Relaxed structures: HfO2

Shear strain was applied to HfO2 between [100] and [010]. The strain is the decrease of the right angle between them, in hundredths of a radian. Only the atoms relaxed in the strained cells.

HfO2 (Pmn21), relaxed in LDA (GPAW):
{"group": "Pmn2_1", "cell": {"a": 3.371, "b": 5.077, "c": 3.766}, "sites": [["Hf", "2a", 0, 0.2367, 0.9969], ["O", "2a", 0, 0.0529, 0.5037], ["O", "2a", 0, 0.5675, 0.6599]]}

HfO2 (Pmn21), relaxed in TM (VASP):
{"group": "Pmn2_1", "cell": {"a": 3.407, "b": 5.14, "c": 3.786}, "sites": [["Hf", "2a", 0, 0.2375, 0.9984], ["O", "2a", 0, 0.0551, 0.5056], ["O", "2a", 0, 0.5687, 0.6565]]}

HfO2 (Pmn21), relaxed in r2SCAN+D3(BJ)-ATM (our DFT code):
{"group": "Pmn2_1", "cell": {"a": 3.417, "b": 5.15, "c": 3.782}, "sites": [["Hf", "2a", 0, 0.2379, 0.9994], ["O", "2a", 0, 0.0551, 0.5062], ["O", "2a", 0, 0.5687, 0.6549]]}

HfO2 (Pmn21), +1.12% shear strain between [100] and [010], relaxed in r2SCAN (our DFT code):
{"group": "P2_1", "cell": {"a": 3.423, "b": 3.785, "c": 5.161, "beta": 90.64}, "sites": [["Hf", "2a", 0.2484, 0.4997, 0.238], ["O", "2a", 0.2493, 0.1541, 0.569], ["O", "2a", 0.2506, 0.0067, 0.0555]]}

HfO2 (Pmn21), +1.12% shear strain between [100] and [010], relaxed in LDA (GPAW):
{"group": "P2_1", "cell": {"a": 3.371, "b": 3.766, "c": 5.077, "beta": 90.64}, "sites": [["Hf", "2a", 0.249, 0.4969, 0.2367], ["O", "2a", 0.2489, 0.1598, 0.5674], ["O", "2a", 0.2511, 0.0038, 0.053]]}

HfO2 (Pmn21), +1.12% shear strain between [100] and [010], relaxed in TM (VASP):
{"group": "P2_1", "cell": {"a": 3.407, "b": 3.786, "c": 5.14, "beta": 90.64}, "sites": [["Hf", "2a", 0.2486, 0.4984, 0.2375], ["O", "2a", 0.2491, 0.1565, 0.5687], ["O", "2a", 0.2509, 0.0056, 0.0551]]}

HfO2 (Pmn21), +2.25% shear strain between [100] and [010], relaxed in r2SCAN (our DFT code):
{"group": "P2_1", "cell": {"a": 3.424, "b": 3.785, "c": 5.161, "beta": 91.29}, "sites": [["Hf", "2a", 0.2467, 0.4998, 0.2381], ["O", "2a", 0.2486, 0.1538, 0.5689], ["O", "2a", 0.2512, 0.0069, 0.0557]]}

HfO2 (Pmn21), +2.25% shear strain between [100] and [010], relaxed in LDA (GPAW):
{"group": "P2_1", "cell": {"a": 3.371, "b": 3.766, "c": 5.077, "beta": 91.29}, "sites": [["Hf", "2a", 0.248, 0.497, 0.2367], ["O", "2a", 0.2478, 0.1596, 0.5673], ["O", "2a", 0.2523, 0.004, 0.0531]]}

HfO2 (Pmn21), +2.25% shear strain between [100] and [010], relaxed in TM (VASP):
{"group": "P2_1", "cell": {"a": 3.407, "b": 3.786, "c": 5.14, "beta": 91.29}, "sites": [["Hf", "2a", 0.2472, 0.4985, 0.2376], ["O", "2a", 0.2482, 0.1562, 0.5686], ["O", "2a", 0.2518, 0.0058, 0.0553]]}

HfO2 (Pmn21), +3.38% shear strain between [100] and [010], relaxed in r2SCAN (our DFT code):
{"group": "P2_1", "cell": {"a": 3.424, "b": 3.785, "c": 5.161, "beta": 91.94}, "sites": [["Hf", "2a", 0.245, 0.5, 0.2383], ["O", "2a", 0.2479, 0.1533, 0.5688], ["O", "2a", 0.2518, 0.0072, 0.0561]]}

HfO2 (Pmn21), +3.38% shear strain between [100] and [010], relaxed in LDA (GPAW):
{"group": "P2_1", "cell": {"a": 3.372, "b": 3.766, "c": 5.077, "beta": 91.94}, "sites": [["Hf", "2a", 0.2469, 0.4971, 0.2369], ["O", "2a", 0.2466, 0.1591, 0.5672], ["O", "2a", 0.2534, 0.0042, 0.0534]]}

HfO2 (Pmn21), +3.38% shear strain between [100] and [010], relaxed in TM (VASP):
{"group": "P2_1", "cell": {"a": 3.408, "b": 3.786, "c": 5.141, "beta": 91.94}, "sites": [["Hf", "2a", 0.2458, 0.4987, 0.2377], ["O", "2a", 0.2474, 0.1557, 0.5684], ["O", "2a", 0.2528, 0.0061, 0.0556]]}

HfO2 (Pmn21), +3.38% shear strain between [100] and [010], relaxed in r2SCAN+D3(BJ)-ATM (our DFT code):
{"group": "P2_1", "cell": {"a": 3.418, "b": 3.782, "c": 5.151, "beta": 91.94}, "sites": [["Hf", "2a", 0.2453, 0.4997, 0.2382], ["O", "2a", 0.2477, 0.154, 0.5685], ["O", "2a", 0.2521, 0.0068, 0.0558]]}
